Crystal record: IrCoNiAl (P4mm)

IrCoNiAl was built from IrCoPtAl (P4mm; itself made from PtAl by substitution) by replacing Pt by Ni.

How was it computed?
VASP relaxed the cell in PBE, with PBE PAW potentials (Al, Co, Ni, Ir), a 450 eV cutoff, Gaussian smearing of 0.1 eV. A copy was also relaxed with the machine-learned potential MACE-MPA-0.

Computing times, on virtual CPUs of a shared server
Method | k-points | One run
PBE (VASP) | 12×12×5 | 93 s on 1 CPU
r2SCAN (VASP) | 12×12×5 | 6.4 min on 2 CPUs
MACE-MPA-0 | n/a | under 1 s on 1 CPU
One run is the wall time to compute the 4-atom cell from scratch, at fixed geometry with those k-points, plus any analysis of its bands, orbitals and charges, which differs between methods.

The cell's proportions changed by 31% as it relaxed. A machine-learned potential finds that this structure, once disturbed, distorts and gains at least 26 meV per atom. Relaxed with PBE (Quantum ESPRESSO) in place of PBE (VASP), this cell has proportions that differ by 8%, so its geometry is uncertain. The plasma energy is the unscreened one, from the bands' slopes on the Fermi surface, which was sampled on a fine grid of its own, and not on the k-mesh. It is not the plasmon's energy, which is shifted by transitions between bands. Among metals that have been measured, Drude fits to optical data mostly come within 10% of such values for simple and noble metals. They are up to about 40% lower for transition metals and their compounds, and lower still for strongly correlated ones. The mean over directions is a root mean square. Spin-orbit coupling can matter with Ir: in tests on metals with 5d elements, it lowered the plasma energy by 5% typically and 17% at most. Bulk IrCoNiAl was computed with parallel spins. At its relaxed geometry under PBE, the lower of two antiparallel starts ends within 15 meV per magnetic atom, so the true order is left open.

Where are the atoms?
The crystal is tetragonal (P4mm). Its primitive cell in POSCAR format:
IrCoNiAl
1.0
2.977 0 0
0 2.977 0
0 0 5.6204
Al Co Ir Ni
1 1 1 1
Direct
0 0 0.4825
0 0 0.0184
0.5 0.5 0.7532
0.5 0.5 0.246

What is known of its stability?
At 0 K, MACE-MPA-0 finds it unstable, with imaginary vibration in a supercell of 16 atoms (down to 76i cm⁻¹).

What does the calculation predict?
Formation energy (eV/atom): PBE gives −0.308, MACE-MPA-0 gives −0.305
Spin moment per atom (μB): PBE gives 0.57
Volume per atom (Å³): PBE gives 12.45, MACE-MPA-0 gives 12.44
Drude plasma energy (mean over directions), in eV: PBE gives 3.81

It has no band gap in PBE, and the states at the Fermi level are mainly Co d and Ni d.